Relaxed structures: TaC

One point defect at a time was put into TaC: C vacancy; Ta vacancy; F interstitial. The perfect cell has 32 atoms. Its lattice was held, and the atoms relaxed.

A neutral C vacancy in TaC (F-43m), 32-atom cell, relaxed in PBE (GPAW):
{"group": "I-43m", "cell": {"a": 9.669}, "sites": [["C", "6b", 0, 0, 0.5], ["C", "24g", 0.0058, 0.2515, 0.2515], ["Ta", "8c", 0.1201, 0.1201, 0.1201], ["Ta", "24g", 0.1214, 0.1214, 0.6317]]}

A neutral Ta vacancy in TaC (F-43m), 32-atom cell, relaxed in PBE (GPAW):
{"group": "I-43m", "cell": {"a": 9.669}, "sites": [["C", "8c", 0.134, 0.134, 0.866], ["C", "24g", 0.1228, 0.1228, 0.3719], ["Ta", "6b", 0, 0, 0.5], ["Ta", "24g", 0.0046, 0.2501, 0.7499]]}

A neutral F interstitial in TaC (F-43m), 32-atom cell, relaxed in PBE (GPAW):
{"group": "I-43m", "cell": {"a": 9.669}, "sites": [["C", "8c", 0.2466, 0.2466, 0.2466], ["C", "12d", 0, 0.25, 0.5], ["C", "12e", 0, 0, 0.2559], ["F", "2a", 0, 0, 0], ["Ta", "8c", 0.1299, 0.1299, 0.8701], ["Ta", "24g", 0.1242, 0.3749, 0.6251]]}
